Relaxed structures: TaPt2Cu

In TaPt2Cu, every Pt atom was replaced by Ni or Rh. Each began in the structure of TaPt2Cu, and the atoms and the lattice relaxed within its symmetry.

TaPt2Cu (Pmmm), relaxed in OFR2 (VASP):
{"group": "Pmmm", "cell": {"a": 2.796, "b": 3.801, "c": 5.535}, "sites": [["Cu", "1c", 0, 0, 0.5], ["Pt", "2t", 0.5, 0.5, 0.258], ["Ta", "1a", 0, 0, 0]]}

TaNi2Cu (Pmmm), relaxed in PBEsol (our DFT code):
{"group": "Pmmm", "cell": {"a": 2.704, "b": 3.365, "c": 5.433}, "sites": [["Cu", "1c", 0, 0, 0.5], ["Ni", "2t", 0.5, 0.5, 0.2712], ["Ta", "1a", 0, 0, 0]]}

TaNi2Cu (Pmmm), relaxed in OFR2 (VASP):
{"group": "Pmmm", "cell": {"a": 2.705, "b": 3.361, "c": 5.451}, "sites": [["Cu", "1c", 0, 0, 0.5], ["Ni", "2t", 0.5, 0.5, 0.2719], ["Ta", "1a", 0, 0, 0]]}

TaNi2Cu (Pmmm), relaxed in HSE06 (our DFT code):
{"group": "Pmmm", "cell": {"a": 2.736, "b": 3.318, "c": 5.552}, "sites": [["Cu", "1c", 0, 0, 0.5], ["Ni", "2t", 0.5, 0.5, 0.2694], ["Ta", "1a", 0, 0, 0]]}

TaRh2Cu (Pmmm), relaxed in PBEsol (our DFT code):
{"group": "Pmmm", "cell": {"a": 3.138, "b": 3.2, "c": 5.61}, "sites": [["Cu", "1c", 0, 0, 0.5], ["Rh", "2t", 0.5, 0.5, 0.256], ["Ta", "1a", 0, 0, 0]]}

TaRh2Cu (Pmmm), relaxed in OFR2 (VASP):
{"group": "Pmmm", "cell": {"a": 3.144, "b": 3.204, "c": 5.617}, "sites": [["Cu", "1c", 0, 0, 0.5], ["Rh", "2t", 0.5, 0.5, 0.2562], ["Ta", "1a", 0, 0, 0]]}

TaRh2Cu (Pmmm), relaxed in HSE06 (our DFT code):
{"group": "Pmmm", "cell": {"a": 3.158, "b": 3.182, "c": 5.682}, "sites": [["Cu", "1c", 0, 0, 0.5], ["Rh", "2t", 0.5, 0.5, 0.2517], ["Ta", "1a", 0, 0, 0]]}

TaNi2Cu (Pmmm), held on the lattice of TaPt2Cu, relaxed in r2SCAN (our DFT code):
{"group": "Pmmm", "cell": {"a": 2.805, "b": 3.81, "c": 5.562}, "sites": [["Cu", "1c", 0, 0, 0.5], ["Ni", "2t", 0.5, 0.5, 0.2545], ["Ta", "1a", 0, 0, 0]]}

TaNi2Cu (Pmmm), held on the lattice of TaPt2Cu, relaxed in PBEsol (our DFT code):
{"group": "Pmmm", "cell": {"a": 2.791, "b": 3.802, "c": 5.521}, "sites": [["Cu", "1c", 0, 0, 0.5], ["Ni", "2t", 0.5, 0.5, 0.2545], ["Ta", "1a", 0, 0, 0]]}

TaNi2Cu (Pmmm), held on the lattice of TaPt2Cu, relaxed in OFR2 (VASP):
{"group": "Pmmm", "cell": {"a": 2.796, "b": 3.8, "c": 5.535}, "sites": [["Cu", "1c", 0, 0, 0.5], ["Ni", "2t", 0.5, 0.5, 0.2546], ["Ta", "1a", 0, 0, 0]]}

TaNi2Cu (Pmmm), held on the lattice of TaPt2Cu, relaxed in HSE06 (our DFT code):
{"group": "Pmmm", "cell": {"a": 2.81, "b": 3.793, "c": 5.576}, "sites": [["Cu", "1c", 0, 0, 0.5], ["Ni", "2t", 0.5, 0.5, 0.2472], ["Ta", "1a", 0, 0, 0]]}
